Relaxed structures: YYbAl2O6

Shear strain was applied to YYbAl2O6 between [1-100] and [0001]. The strain is the decrease of the right angle between them, in hundredths of a radian. Only the atoms relaxed in the strained cells.

YYbAl2O6 (P-3m1), +1.2% shear strain between [1-100] and [0001], relaxed in PBEsol (VASP):
{"group": "C2/m", "cell": {"a": 5.902, "b": 3.407, "c": 11.369, "beta": 90.69}, "sites": [["Al", "4i", 0.1665, 0.5, 0.2527], ["O", "4i", 0.0001, 0, 0.747], ["O", "4i", 0.1658, 0.5, 0.4121], ["O", "4i", 0.1675, 0.5, 0.0927], ["Y", "2a", 0, 0, 0], ["Yb", "2c", 0, 0, 0.5]]}

YYbAl2O6 (P-3m1), +2.4% shear strain between [1-100] and [0001], relaxed in PBEsol (VASP):
{"group": "C2/m", "cell": {"a": 5.902, "b": 3.407, "c": 11.37, "beta": 91.38}, "sites": [["Al", "4i", 0.1664, 0.5, 0.2527], ["O", "4i", 0.0001, 0, 0.747], ["O", "4i", 0.1649, 0.5, 0.4121], ["O", "4i", 0.1682, 0.5, 0.0927], ["Y", "2a", 0, 0, 0], ["Yb", "2c", 0, 0, 0.5]]}

YYbAl2O6 (P-3m1), +3.6% shear strain between [1-100] and [0001], relaxed in PBEsol (VASP):
{"group": "C2/m", "cell": {"a": 5.903, "b": 3.407, "c": 11.371, "beta": 92.06}, "sites": [["Al", "4i", 0.1663, 0.5, 0.2527], ["O", "4i", 0, 0, 0.253], ["O", "4i", 0.164, 0.5, 0.4121], ["O", "4i", 0.1689, 0.5, 0.0928], ["Y", "2a", 0, 0, 0], ["Yb", "2c", 0, 0, 0.5]]}
